Relaxed structures: Ti3Co3Ge2Si

A uniaxial stress strained Ti3Co3Ge2Si along [11-20]. Positive strain is tensile. Indices refer to the conventional cell of the ordered crystal (P-62m). The atoms and the rest of the lattice relaxed, so that the only stress is the imposed one.

Ti3Co3Ge2Si (P-62m), spin-polarized, relaxed in PBEsol (VASP):
{"group": "P-62m", "cell": {"a": 6.078, "c": 3.658}, "sites": [["Co", "3f", 0, 0.2367, 0], ["Ge", "2c", "1/3", "2/3", 0], ["Si", "1b", 0, 0, 0.5], ["Ti", "3g", 0, 0.5749, 0.5]]}

Ti3Co3Ge2Si (P-62m), -1% uniaxial strain along [11-20], spin-polarized, relaxed in PBEsol (VASP):
{"group": "Amm2", "cell": {"a": 3.674, "b": 10.544, "c": 6.017}, "sites": [["Co", "2a", 0, 0, 0.2376], ["Co", "4d", 0, 0.1182, 0.8829], ["Ge", "4d", 0, 0.1667, 0.5002], ["Si", "2b", 0.5, 0, 0.0005], ["Ti", "2b", 0.5, 0, 0.5716], ["Ti", "4e", 0.5, 0.213, 0.212]]}

Ti3Co3Ge2Si (P-62m), -2% uniaxial strain along [11-20], spin-polarized, relaxed in PBEsol (VASP):
{"group": "Amm2", "cell": {"a": 3.69, "b": 10.566, "c": 5.956}, "sites": [["Co", "2a", 0, 0, 0.2387], ["Co", "4d", 0, 0.1181, 0.8842], ["Ge", "4d", 0, 0.1668, 0.5004], ["Si", "2b", 0.5, 0, 0.0009], ["Ti", "2b", 0.5, 0, 0.5682], ["Ti", "4e", 0.5, 0.2135, 0.2115]]}

Ti3Co3Ge2Si (P-62m), -3% uniaxial strain along [11-20], spin-polarized, relaxed in PBEsol (VASP):
{"group": "Amm2", "cell": {"a": 3.705, "b": 10.59, "c": 5.896}, "sites": [["Co", "2a", 0, 0, 0.2399], ["Co", "4d", 0, 0.1181, 0.8856], ["Ge", "4d", 0, 0.167, 0.5005], ["Si", "2b", 0.5, 0, 0.0014], ["Ti", "2b", 0.5, 0, 0.5648], ["Ti", "4e", 0.5, 0.2139, 0.2108]]}

Ti3Co3Ge2Si (P-62m), -3% uniaxial strain along [11-20], other dimensions held, spin-polarized, relaxed in PBEsol (VASP):
{"group": "Amm2", "cell": {"a": 3.658, "b": 10.527, "c": 5.896}, "sites": [["Co", "2a", 0, 0, 0.2396], ["Co", "4d", 0, 0.1182, 0.8847], ["Ge", "4d", 0, 0.1669, 0.5004], ["Si", "2b", 0.5, 0, 0.0012], ["Ti", "2b", 0.5, 0, 0.5676], ["Ti", "4e", 0.5, 0.2133, 0.2106]]}
